Relaxed structures from a DFT study of Cl on S's site in CdS (F-43m)

They can include metastable forms and reference structures, such as a clean host or a free molecule. Learned potentials proposed many of the starting structures, and made any amorphous part.

A periodic cell (Cd27ClS26, charge +1), relaxed in r2SCAN:
54
Lattice="-8.8163 0 8.8163 0 8.8163 8.8163 -8.8163 8.8163 0" pbc="T T T"
Cd -5.876 2.945 2.937
Cd -0.143 3.092 3.087
Cd -5.747 8.69 3.067
S -4.404 4.404 4.408
S -7.367 7.338 4.413
S -10.287 10.261 4.415
Cd -2.936 2.945 5.878
Cd -11.753 5.886 5.877
Cd -5.872 5.883 5.874
Cd -8.808 8.827 5.907
Cd -2.937 8.81 5.876
Cd -5.878 11.753 5.909
S -7.371 4.412 7.337
S -10.286 7.345 7.344
S -4.406 7.341 7.348
S -13.215 10.26 7.341
S -10.282 13.221 7.347
S -7.343 10.282 7.357
Cd -5.732 3.087 8.669
Cd -0.121 8.695 8.69
Cd -8.81 5.915 8.817
Cd -2.935 5.881 8.813
Cd -11.723 8.828 8.822
Cd -5.875 8.819 8.814
Cd -8.816 11.76 8.815
Cd -2.966 11.756 8.817
Cd -5.88 14.673 8.82
S -10.289 4.412 10.259
S -13.215 7.339 10.264
S -7.345 7.352 10.285
Cl -16.157 10.265 10.283
S -10.274 10.284 10.287
S -4.413 10.284 10.284
S -13.215 13.227 10.31
S -7.344 13.214 10.284
S -10.286 16.155 10.305
Cd -5.879 5.914 11.748
Cd -2.964 8.827 11.747
Cd -8.81 14.67 11.749
Cd -11.753 5.884 11.756
Cd -8.816 8.82 11.753
Cd -11.726 11.753 11.751
S -10.28 7.342 13.223
S -13.215 10.304 13.233
S -7.346 10.282 13.213
S -16.131 13.229 13.234
S -10.287 13.226 13.226
S -13.218 16.16 13.226
Cd -8.816 5.882 14.694
Cd -5.88 8.826 14.661
Cd -8.813 11.755 14.66
S -10.29 10.305 16.154
S -13.219 13.227 16.16
S -16.138 16.155 16.157

A periodic cell (Cd27ClS26, charge -1), relaxed in r2SCAN:
54
Lattice="-8.8163 0 8.8163 0 8.8163 8.8163 -8.8163 8.8163 0" pbc="T T T"
Cd -2.851 2.963 0.122
Cd -8.79 5.845 2.967
Cd -11.782 8.819 2.982
Cd -8.404 11.342 3.009
Cd -6.465 9.413 3.088
S -4.391 4.42 4.366
S -7.395 7.342 4.419
S -10.3 10.235 4.433
Cd -2.873 2.979 5.785
Cd -0.046 5.816 5.782
Cd -5.868 5.929 5.787
Cd -3 8.793 5.793
Cd -8.797 2.911 5.925
Cd -8.887 8.751 5.919
Cd -11.742 5.869 5.958
Cd -14.692 8.817 5.991
S -7.35 4.493 7.298
S -4.399 7.319 7.341
S -13.062 10.285 7.279
S -7.346 10.278 7.298
S -10.293 13.226 7.355
S -10.296 7.299 7.487
Cd -5.602 3.19 8.525
Cd -0.251 8.528 8.519
Cd -5.884 8.826 8.772
Cd -8.8 11.739 8.785
Cd -11.757 14.691 8.835
Cd -8.836 5.794 8.938
Cd -14.641 5.955 8.936
Cd -11.826 8.773 8.936
Cl -15.939 10.056 9.134
S -7.32 7.351 10.287
S -10.256 10.282 10.294
S -4.414 10.253 10.286
S -13.205 13.229 10.329
S -7.348 13.193 10.288
S -10.295 16.136 10.326
S -10.118 4.24 10.476
S -13.351 7.482 10.458
Cd -11.76 5.877 11.61
Cd -8.795 8.815 11.773
Cd -11.709 11.744 11.784
Cd -5.873 11.737 11.765
Cd -14.693 14.73 11.799
S -10.312 7.325 13.177
S -13.209 10.332 13.228
S -16.117 13.24 13.244
S -7.319 10.259 13.271
S -10.272 13.219 13.274
S -13.211 16.15 13.292
Cd -14.626 11.826 14.728
S -10.381 10.277 16.115
S -16.162 15.988 16.094
S -13.18 13.231 16.299

A periodic cell (Cd27ClS26, charge +1), relaxed in r2SCAN:
54
Lattice="-8.8163 0 8.8163 0 8.8163 8.8163 -8.8163 8.8163 0" pbc="T T T"
Cd -5.878 2.963 2.932
Cd -8.789 5.899 2.942
Cd -0.16 3.088 3.078
Cd -5.782 8.796 3.069
S -4.403 4.411 4.408
S -7.353 7.375 4.423
S -10.284 10.249 4.401
Cd -2.937 2.936 5.858
Cd -11.748 5.912 5.886
Cd -5.871 5.897 5.867
Cd -8.812 8.836 5.922
Cd -5.867 11.803 5.944
S -7.367 4.42 7.341
S -4.408 7.352 7.348
S -13.211 10.256 7.333
S -10.295 13.223 7.329
S -10.291 7.364 7.367
S -7.345 10.31 7.359
Cd -5.734 3.079 8.651
Cd -0.145 8.656 8.653
Cd -8.809 5.92 8.82
Cd -2.959 5.864 8.807
Cd -11.734 8.843 8.848
Cd -5.881 8.836 8.81
Cd -8.817 11.797 8.818
Cd -2.962 11.768 8.819
Cd -14.685 5.912 8.857
S -10.29 4.423 10.263
S -13.222 7.383 10.306
S -7.342 7.361 10.287
Cl -16.169 10.26 10.268
S -10.269 10.311 10.292
S -4.415 10.295 10.282
S -13.231 13.208 10.309
S -7.341 13.242 10.29
S -10.301 16.143 10.295
Cd -5.88 5.915 11.745
Cd -2.97 8.825 11.733
Cd -11.763 5.902 11.756
Cd -8.817 8.834 11.752
Cd -11.703 11.791 11.767
S -10.279 7.349 13.225
S -7.342 10.295 13.213
S -16.129 13.206 13.21
S -10.266 13.264 13.238
S -13.22 16.161 13.22
S -13.209 10.35 13.255
Cd -8.813 5.864 14.667
Cd -11.756 8.822 14.689
Cd -5.883 8.831 14.658
Cd -8.81 11.766 14.664
S -16.138 16.14 16.135
S -10.286 10.313 16.16
S -13.212 13.272 16.193

A periodic cell (Cd27ClS26, charge +1), relaxed in r2SCAN:
54
Lattice="-8.8163 0 8.8163 0 8.8163 8.8163 -8.8163 8.8163 0" pbc="T T T"
Cd -2.959 0.024 2.942
Cd -5.887 2.94 2.945
Cd -2.957 5.895 2.947
Cd -5.823 8.7 3.036
Cd -0.127 3.094 3.072
S -4.413 4.4 4.413
S -7.394 7.317 4.419
S -10.278 10.272 4.418
Cd -5.873 0.027 5.857
Cd -2.928 2.955 5.878
Cd -5.88 5.886 5.876
Cd -8.834 8.807 5.913
Cd -2.966 8.811 5.861
Cd -5.894 11.729 5.905
S -7.377 4.411 7.346
S -10.307 7.331 7.356
S -4.41 7.336 7.356
S -13.214 10.275 7.353
S -7.365 10.264 7.36
S -10.279 13.233 7.352
Cd -5.745 3.088 8.69
Cd -0.154 8.681 8.661
Cd -8.819 5.911 8.822
Cd -11.759 8.812 8.834
Cd -5.889 8.814 8.818
Cd -8.841 11.743 8.816
Cd -2.97 11.754 8.835
Cd -5.901 14.647 8.831
Cd -11.748 14.706 8.829
Cl -16.217 10.266 10.249
S -10.302 4.416 10.272
S -13.252 7.334 10.272
S -7.352 7.344 10.295
S -10.3 10.267 10.292
S -4.424 10.274 10.291
S -13.217 13.223 10.321
S -7.371 13.193 10.293
S -10.281 16.16 10.317
Cd -5.869 5.923 11.759
Cd -8.83 8.815 11.756
Cd -11.758 11.728 11.764
Cd -8.841 14.64 11.763
S -10.286 7.333 13.236
S -13.266 10.275 13.208
S -7.357 10.274 13.221
S -16.122 13.225 13.232
S -10.313 13.205 13.241
S -13.21 16.171 13.239
Cd -8.813 11.758 14.672
Cd -17.614 14.703 14.701
Cd -11.773 14.689 14.71
S -10.312 10.299 16.149
S -13.241 13.204 16.171
S -16.128 16.164 16.17

A periodic cell (Cd64ClS63, charge +1), relaxed in r2SCAN:
128
Lattice="-11.755 0 11.755 0 11.755 11.755 -11.755 11.755 0" pbc="T T T"
Cd -5.865 8.805 2.938
Cd -0.143 3.086 3.084
Cd -8.688 11.626 3.067
S -4.402 4.402 4.404
S -7.35 7.348 4.405
S -10.31 10.28 4.413
S -13.228 13.198 4.413
Cd -2.953 2.939 5.892
Cd -5.877 5.879 5.878
Cd -14.697 8.816 5.88
Cd -8.817 8.805 5.89
Cd -2.939 8.816 5.878
Cd -11.755 11.756 5.916
Cd -5.865 11.756 5.89
Cd -8.813 14.695 5.918
S -10.3 7.346 7.346
S -4.408 7.344 7.347
S -13.229 10.28 7.347
S -7.35 10.287 7.344
S -16.163 13.208 7.347
S -13.22 16.157 7.342
S -7.351 4.402 7.351
S -10.285 13.223 7.355
Cd -5.863 2.939 8.801
Cd -8.818 5.893 8.801
Cd -2.939 5.879 8.816
Cd -17.63 8.816 8.813
Cd -11.757 8.823 8.819
Cd -5.877 8.816 8.816
Cd 0 8.806 8.804
Cd -14.69 11.756 8.821
Cd -8.812 11.752 8.829
Cd -2.951 11.756 8.804
Cd -11.759 14.699 8.829
Cd -5.881 14.697 8.82
Cd -8.814 17.631 8.822
S -10.313 4.41 10.28
S -13.23 7.346 10.28
S -7.351 7.339 10.29
S -16.163 10.28 10.281
S -10.288 10.283 10.286
S -4.405 10.287 10.29
S -19.097 13.198 10.28
S -13.224 13.22 10.287
S -7.346 13.225 10.286
S -16.168 16.157 10.29
S -10.282 16.161 10.286
S -13.22 19.103 10.289
Cd -8.676 3.081 11.612
Cd -0.126 11.629 11.628
Cd -11.756 5.919 11.752
Cd -5.863 5.893 11.757
Cd -14.691 8.823 11.753
Cd -8.812 8.83 11.751
Cd -2.951 8.806 11.755
Cd -17.595 11.757 11.754
Cd -11.753 11.759 11.758
Cd -5.889 11.753 11.752
Cd -14.683 14.699 11.752
Cd -8.819 14.693 11.758
Cd -2.977 14.696 11.752
Cd -11.758 17.623 11.752
Cd -5.882 17.631 11.753
Cd -8.815 20.537 11.753
S -13.227 4.411 13.198
S -16.163 7.346 13.21
S -10.285 7.351 13.224
S -19.097 10.28 13.201
S -13.224 10.283 13.222
S -7.346 10.283 13.227
Cl -22.04 13.213 13.225
S -16.157 13.223 13.226
S -10.285 13.222 13.225
S -4.413 13.223 13.224
S -13.224 16.162 13.227
S -7.346 16.161 13.222
S -16.162 19.101 13.239
S -10.285 19.095 13.225
S -13.228 22.036 13.248
S -19.098 16.165 13.25
Cd -14.708 5.893 14.692
Cd -8.814 5.92 14.694
Cd -11.759 8.829 14.697
Cd -5.88 8.823 14.695
Cd -14.682 11.753 14.697
Cd -8.819 11.759 14.691
Cd -2.976 11.756 14.693
Cd -17.596 14.696 14.697
Cd -11.752 14.693 14.691
Cd -5.889 14.699 14.697
Cd -14.69 17.63 14.695
Cd -8.813 17.623 14.697
Cd -11.757 20.536 14.694
S -13.219 7.339 16.159
S -16.166 10.287 16.16
S -10.282 10.283 16.163
S -19.099 13.246 16.168
S -13.224 13.225 16.163
S -7.346 13.22 16.163
S -22.012 16.166 16.169
S -16.164 16.167 16.169
S -10.288 16.161 16.163
S -19.096 19.101 16.168
S -13.23 19.101 16.168
S -16.162 22.035 16.168
Cd -11.753 5.894 17.648
Cd -8.814 8.823 17.628
Cd -11.759 11.752 17.62
Cd -5.881 11.756 17.627
Cd -14.691 14.697 17.628
Cd -8.812 14.699 17.62
Cd -17.629 17.639 17.636
Cd -11.757 17.631 17.627
S -13.22 10.287 19.105
S -16.163 13.235 19.103
S -10.286 13.223 19.095
S -19.096 16.167 19.103
S -13.231 16.167 19.101
S -22.025 19.102 19.104
S -16.163 19.102 19.102
S -19.096 22.035 19.102
Cd -8.816 11.756 20.531
Cd -11.759 14.695 20.531
Cd -14.698 17.639 20.567
S -13.227 13.246 22.038
S -16.163 16.168 22.035
S -19.097 19.101 22.036
S -22.016 22.036 22.036

A periodic cell (Cd27ClS26, charge +1), relaxed in HSE06:
54
Lattice="-8.8163 0 8.8163 0 8.8163 8.8163 -8.8163 8.8163 0" pbc="T T T"
Cd -5.876 2.945 2.937
Cd -0.143 3.092 3.087
Cd -5.747 8.69 3.067
S -4.404 4.404 4.408
S -7.367 7.338 4.413
S -10.287 10.261 4.415
Cd -2.936 2.945 5.878
Cd -11.753 5.886 5.877
Cd -5.872 5.883 5.874
Cd -8.808 8.827 5.907
Cd -2.937 8.81 5.876
Cd -5.878 11.753 5.909
S -7.371 4.412 7.337
S -10.286 7.345 7.344
S -4.406 7.341 7.348
S -13.215 10.26 7.341
S -10.282 13.221 7.347
S -7.343 10.282 7.357
Cd -5.732 3.087 8.669
Cd -0.121 8.695 8.69
Cd -8.81 5.915 8.817
Cd -2.935 5.881 8.813
Cd -11.723 8.828 8.822
Cd -5.875 8.819 8.814
Cd -8.816 11.76 8.815
Cd -2.966 11.756 8.817
Cd -5.88 14.673 8.82
S -10.289 4.412 10.259
S -13.215 7.339 10.264
S -7.345 7.352 10.285
Cl -16.157 10.265 10.283
S -10.274 10.284 10.287
S -4.413 10.284 10.284
S -13.215 13.227 10.31
S -7.344 13.214 10.284
S -10.286 16.155 10.305
Cd -5.879 5.914 11.748
Cd -2.964 8.827 11.747
Cd -8.81 14.67 11.749
Cd -11.753 5.884 11.756
Cd -8.816 8.82 11.753
Cd -11.726 11.753 11.751
S -10.28 7.342 13.223
S -13.215 10.304 13.233
S -7.346 10.282 13.213
S -16.131 13.229 13.234
S -10.287 13.226 13.226
S -13.218 16.16 13.226
Cd -8.816 5.882 14.694
Cd -5.88 8.826 14.661
Cd -8.813 11.755 14.66
S -10.29 10.305 16.154
S -13.219 13.227 16.16
S -16.138 16.155 16.157

A periodic cell (Cd27ClS26, net moment 1 μB), relaxed in HSE06:
54
Lattice="-8.8163 0 8.8163 0 8.8163 8.8163 -8.8163 8.8163 0" pbc="T T T"
Cd -5.872 2.944 2.934
Cd -0.128 3.075 3.059
Cd -5.755 8.694 3.054
S -4.403 4.403 4.407
S -7.366 7.334 4.407
S -10.285 10.26 4.405
Cd -2.932 2.94 5.872
Cd -11.753 5.885 5.874
Cd -5.873 5.881 5.873
Cd -8.809 8.822 5.893
Cd -5.88 11.752 5.907
S -7.375 4.414 7.333
S -10.285 7.346 7.338
S -4.406 7.341 7.345
S -13.217 10.264 7.336
S -10.282 13.217 7.344
S -7.345 10.278 7.351
Cd -5.752 3.072 8.676
Cd -0.136 8.686 8.673
Cd -8.812 5.916 8.814
Cd -2.941 5.872 8.809
Cd -11.723 8.829 8.813
Cd -5.875 8.818 8.811
Cd -8.813 11.756 8.811
Cd -2.966 11.757 8.814
Cd -5.88 14.678 8.814
S -10.291 4.415 10.254
S -13.214 7.342 10.257
S -7.345 7.354 10.284
Cl -16.169 10.265 10.272
S -10.275 10.285 10.284
S -4.412 10.282 10.28
S -13.221 13.222 10.305
S -7.341 13.212 10.279
S -10.291 16.147 10.301
Cd -5.878 5.911 11.746
Cd -2.959 8.823 11.744
Cd -11.732 11.752 11.749
Cd -8.808 14.665 11.744
Cd -11.755 5.883 11.754
Cd -8.819 8.819 11.75
S -10.283 7.342 13.221
S -13.223 10.306 13.226
S -7.345 10.283 13.208
S -16.133 13.224 13.225
S -10.29 13.225 13.22
S -13.218 16.159 13.222
Cd -8.816 5.873 14.686
Cd -11.759 8.813 14.684
Cd -5.878 8.827 14.659
Cd -8.812 11.756 14.655
S -10.294 10.309 16.145
S -16.142 16.154 16.148
S -13.22 13.228 16.156

A periodic cell (Cd27ClS26, charge -1), relaxed in HSE06:
54
Lattice="-8.8163 0 8.8163 0 8.8163 8.8163 -8.8163 8.8163 0" pbc="T T T"
Cd -2.86 2.949 0.105
Cd -5.84 5.94 0.102
Cd -8.797 5.846 2.969
Cd -11.783 8.817 2.987
Cd -8.42 11.358 3.022
Cd -6.46 9.403 3.106
S -4.401 4.415 4.37
S -7.407 7.329 4.434
S -10.314 10.217 4.453
Cd -2.877 2.975 5.788
Cd -0.038 5.813 5.786
Cd -5.866 5.932 5.794
Cd -8.8 2.917 5.918
Cd -8.88 8.756 5.932
Cd -11.742 5.868 5.953
Cd -14.694 8.816 5.974
S -7.345 4.483 7.294
S -4.4 7.328 7.343
S -13.076 10.279 7.273
S -7.341 10.278 7.321
S -10.296 13.226 7.355
S -10.298 7.299 7.477
Cd -5.6 3.186 8.523
Cd -0.246 8.533 8.518
Cd -5.885 8.826 8.783
Cd -8.8 11.747 8.787
Cd -11.756 14.697 8.83
Cd -8.822 5.806 8.923
Cd -11.813 8.789 8.923
Cl -15.936 10.054 9.116
S -7.32 7.351 10.298
S -10.252 10.29 10.297
S -4.414 10.253 10.295
S -13.199 13.234 10.319
S -7.35 13.192 10.299
S -10.299 16.135 10.319
S -10.13 4.253 10.437
S -13.33 7.451 10.418
Cd -11.754 5.877 11.638
Cd -8.796 8.821 11.773
Cd -11.715 11.745 11.785
Cd -5.879 11.734 11.77
Cd -14.689 14.729 11.802
S -10.298 7.331 13.189
S -13.203 10.341 13.243
S -7.328 10.26 13.271
S -10.279 13.217 13.271
S -16.101 13.252 13.258
S -13.206 16.144 13.292
Cd -11.815 8.796 14.609
Cd -14.632 11.823 14.735
S -10.37 10.271 16.108
S -16.161 16.003 16.087
S -13.18 13.228 16.287

A periodic cell (Cd27ClS26, charge +1), relaxed in DD-RSH-CAM:
54
Lattice="-8.8163 0 8.8163 0 8.8163 8.8163 -8.8163 8.8163 0" pbc="T T T"
Cd -5.873 2.946 2.938
Cd -0.131 3.079 3.072
Cd -5.758 8.702 3.055
S -4.402 4.406 4.41
S -7.362 7.343 4.406
S -10.283 10.265 4.408
Cd -2.937 2.94 5.876
Cd -11.754 5.885 5.876
Cd -5.876 5.882 5.873
Cd -8.809 8.825 5.9
Cd -5.876 11.755 5.902
S -7.365 4.406 7.341
S -10.285 7.344 7.344
S -4.403 7.338 7.345
S -13.222 10.265 7.345
S -10.286 13.223 7.343
S -7.343 10.283 7.353
Cd -5.745 3.075 8.682
Cd -0.114 8.705 8.699
Cd -8.811 5.907 8.816
Cd -2.933 5.884 8.817
Cd -11.73 8.826 8.82
Cd -5.872 8.819 8.814
Cd -8.815 11.763 8.815
Cd -2.96 11.755 8.816
Cd -5.88 14.676 8.819
S -10.285 4.407 10.264
S -13.222 7.344 10.268
S -7.344 7.348 10.285
Cl -16.159 10.271 10.285
S -10.278 10.284 10.287
S -4.409 10.284 10.285
S -13.219 13.223 10.304
S -7.343 13.218 10.286
S -10.281 16.161 10.302
Cd -2.959 8.826 11.747
Cd -8.812 14.675 11.749
Cd -11.755 5.883 11.752
Cd -5.878 5.907 11.751
Cd -8.815 8.82 11.756
Cd -11.731 11.756 11.753
S -10.284 7.338 13.226
S -13.22 10.298 13.227
S -7.344 10.284 13.219
S -16.14 13.223 13.228
S -10.286 13.225 13.225
S -13.218 16.162 13.224
Cd -8.811 5.885 14.697
Cd -11.752 8.817 14.694
Cd -5.88 8.825 14.667
Cd -8.814 11.755 14.667
S -10.283 10.3 16.162
S -13.218 13.225 16.162
S -16.142 16.162 16.164

A periodic cell (Cd27ClS26, charge -1), relaxed in DD-RSH-CAM:
54
Lattice="-8.8163 0 8.8163 0 8.8163 8.8163 -8.8163 8.8163 0" pbc="T T T"
Cd -2.861 2.947 0.105
Cd -5.843 5.94 0.104
Cd -8.797 5.846 2.969
Cd -11.783 8.817 2.987
Cd -8.425 11.362 3.013
Cd -6.445 9.388 3.09
S -4.402 4.416 4.369
S -7.405 7.33 4.431
S -10.312 10.219 4.45
Cd -2.876 2.975 5.787
Cd -0.039 5.812 5.785
Cd -5.865 5.933 5.793
Cd -8.8 2.916 5.92
Cd -8.88 8.755 5.932
Cd -11.742 5.868 5.954
Cd -14.695 8.817 5.977
S -7.344 4.484 7.294
S -4.398 7.327 7.344
S -13.074 10.281 7.273
S -7.341 10.279 7.319
S -10.297 13.229 7.357
S -10.299 7.299 7.48
Cd -5.605 3.18 8.527
Cd -0.24 8.538 8.523
Cd -5.885 8.826 8.782
Cd -8.8 11.747 8.786
Cd -11.756 14.697 8.834
Cd -8.82 5.806 8.924
Cd -11.814 8.791 8.925
Cl -15.934 10.052 9.116
S -7.32 7.352 10.297
S -10.251 10.29 10.296
S -4.415 10.253 10.294
S -13.201 13.234 10.32
S -7.35 13.192 10.299
S -10.297 16.138 10.321
S -10.133 4.255 10.439
S -13.334 7.454 10.422
Cd -11.756 5.879 11.64
Cd -8.796 8.821 11.773
Cd -11.715 11.744 11.784
Cd -5.88 11.733 11.77
Cd -14.689 14.729 11.802
S -10.298 7.332 13.188
S -13.204 10.34 13.241
S -7.328 10.26 13.271
S -10.278 13.217 13.271
S -16.103 13.25 13.255
S -13.208 16.146 13.294
Cd -11.816 8.796 14.609
Cd -14.631 11.823 14.735
S -10.371 10.271 16.108
S -16.162 16.001 16.088
S -13.18 13.229 16.29

A periodic cell (Cd27ClS26, net moment 1 μB), relaxed in DD-RSH-CAM:
54
Lattice="-8.8163 0 8.8163 0 8.8163 8.8163 -8.8163 8.8163 0" pbc="T T T"
Cd -5.87 2.945 2.935
Cd -0.118 3.064 3.049
Cd -5.763 8.704 3.045
S -4.401 4.407 4.406
S -7.363 7.339 4.401
S -10.282 10.264 4.401
Cd -2.935 2.937 5.871
Cd -11.754 5.883 5.872
Cd -5.877 5.88 5.871
Cd -8.809 8.822 5.89
Cd -5.879 11.755 5.897
S -7.368 4.407 7.338
S -10.286 7.346 7.339
S -4.404 7.338 7.342
S -13.223 10.264 7.34
S -7.344 10.28 7.349
S -10.284 13.221 7.338
Cd -5.761 3.061 8.687
Cd -0.123 8.699 8.685
Cd -8.813 5.907 8.813
Cd -2.938 5.875 8.813
Cd -11.731 8.827 8.814
Cd -5.872 8.817 8.811
Cd -8.815 11.761 8.81
Cd -2.96 11.758 8.812
Cd -5.879 14.679 8.813
S -10.286 4.408 10.26
S -13.221 7.344 10.261
S -7.344 7.349 10.282
Cl -16.166 10.27 10.276
S -10.278 10.284 10.284
S -4.409 10.283 10.28
S -13.226 13.22 10.299
S -7.341 13.215 10.28
S -10.284 16.155 10.296
Cd -11.755 5.882 11.747
Cd -5.878 5.905 11.748
Cd -2.956 8.822 11.743
Cd -11.736 11.755 11.748
Cd -8.812 14.672 11.743
Cd -8.817 8.818 11.753
S -10.286 7.339 13.222
S -13.224 10.301 13.221
S -7.344 10.285 13.213
S -16.141 13.22 13.221
S -10.288 13.224 13.22
S -13.219 16.161 13.221
Cd -8.812 5.878 14.687
Cd -11.757 8.818 14.687
Cd -5.88 8.824 14.664
Cd -8.815 11.756 14.663
S -10.29 10.304 16.153
S -13.221 13.225 16.156
S -16.143 16.158 16.155
